Relaxed structures: GeCr2VSe6

One point defect at a time was put into GeCr2VSe6: V vacancy; H interstitial. The perfect cell has 40 atoms. Its lattice was held, and the atoms relaxed.

A neutral V vacancy in GeCr2VSe6 (R3), 40-atom cell, spin-polarized, relaxed in r2SCAN:
{"group": "R3", "cell": {"a": 12.923, "c": 17.24}, "sites": [["Cr", "3a", 0, 0, 0.001], ["Cr", "3a", 0, 0, 0.4978], ["Cr", "9b", 0.0052, 0.5075, 0.0008], ["Cr", "9b", 0.1617, 0.3352, 0.8359], ["Ge", "3a", 0, 0, 0.8077], ["Ge", "9b", 0.1685, 0.8314, 0.1446], ["Se", "9b", 0.0016, 0.1585, 0.9088], ["Se", "9b", 0.0044, 0.6612, 0.9078], ["Se", "9b", 0.0064, 0.3463, 0.4055], ["Se", "9b", 0.0121, 0.8236, 0.7405], ["Se", "9b", 0.0199, 0.1814, 0.2356], ["Se", "9b", 0.1568, 0.1442, 0.4015], ["Se", "9b", 0.1708, 0.4926, 0.2416], ["Se", "9b", 0.1733, 0.6835, 0.7396], ["V", "9b", 0.1668, 0.334, 0.6472]]}

A neutral V vacancy in GeCr2VSe6 (R3), 40-atom cell, spin-polarized, relaxed in PBEsol:
{"group": "R3", "cell": {"a": 12.778, "c": 16.866}, "sites": [["Cr", "3a", 0, 0, 0.0009], ["Cr", "3a", 0, 0, 0.4922], ["Cr", "9b", 0.007, 0.5059, 0.9993], ["Cr", "9b", 0.1625, 0.334, 0.837], ["Ge", "3a", 0, 0, 0.8049], ["Ge", "9b", 0.0021, 0.497, 0.8081], ["Se", "9b", 0.0006, 0.1588, 0.9094], ["Se", "9b", 0.0029, 0.6736, 0.2423], ["Se", "9b", 0.0071, 0.175, 0.2408], ["Se", "9b", 0.0077, 0.3208, 0.7385], ["Se", "9b", 0.0083, 0.8189, 0.7403], ["Se", "9b", 0.1523, 0.1521, 0.4027], ["Se", "9b", 0.1705, 0.4954, 0.2415], ["Se", "9b", 0.1763, 0.1542, 0.074], ["V", "9b", 0.002, 0.5029, 0.3118]]}

A neutral H interstitial in GeCr2VSe6 (R3), 40-atom cell, spin-polarized, relaxed in r2SCAN:
{"group": "R3", "cell": {"a": 12.923, "c": 17.24}, "sites": [["Cr", "3a", 0, 0, 0.001], ["Cr", "3a", 0, 0, 0.4994], ["Cr", "9b", 0.0012, 0.5, 0.502], ["Cr", "9b", 0.1666, 0.8316, 0.3335], ["Ge", "3a", 0, 0, 0.8069], ["Ge", "9b", 0.1675, 0.8325, 0.1384], ["H", "3a", 0, 0, 0.2019], ["Se", "9b", 0.0008, 0.6574, 0.9065], ["Se", "9b", 0.0024, 0.1575, 0.9083], ["Se", "9b", 0.0058, 0.8534, 0.4019], ["Se", "9b", 0.0092, 0.3529, 0.4054], ["Se", "9b", 0.0105, 0.1848, 0.242], ["Se", "9b", 0.0122, 0.8263, 0.7392], ["Se", "9b", 0.1701, 0.492, 0.24], ["Se", "9b", 0.1751, 0.6869, 0.7396], ["V", "3a", 0, 0, 0.2961], ["V", "9b", 0.0007, 0.5001, 0.3098]]}

A neutral H interstitial in GeCr2VSe6 (R3), 40-atom cell, spin-polarized, relaxed in PBEsol:
{"group": "R3", "cell": {"a": 12.778, "c": 16.866}, "sites": [["Cr", "3a", 0, 0, 0.0003], ["Cr", "3a", 0, 0, 0.5005], ["Cr", "9b", 0.0013, 0.5006, 0.5016], ["Cr", "9b", 0.1667, 0.8323, 0.3329], ["Ge", "3a", 0, 0, 0.8054], ["Ge", "9b", 0.1678, 0.8322, 0.1363], ["H", "3a", 0, 0, 0.2003], ["Se", "9b", 0.0012, 0.6591, 0.9072], ["Se", "9b", 0.0025, 0.1596, 0.9089], ["Se", "9b", 0.007, 0.1822, 0.2429], ["Se", "9b", 0.0095, 0.3206, 0.7389], ["Se", "9b", 0.01, 0.8571, 0.4014], ["Se", "9b", 0.0105, 0.8224, 0.739], ["Se", "9b", 0.1698, 0.494, 0.2413], ["Se", "9b", 0.177, 0.1547, 0.0731], ["V", "3a", 0, 0, 0.2968], ["V", "9b", 0.0003, 0.5003, 0.3103]]}
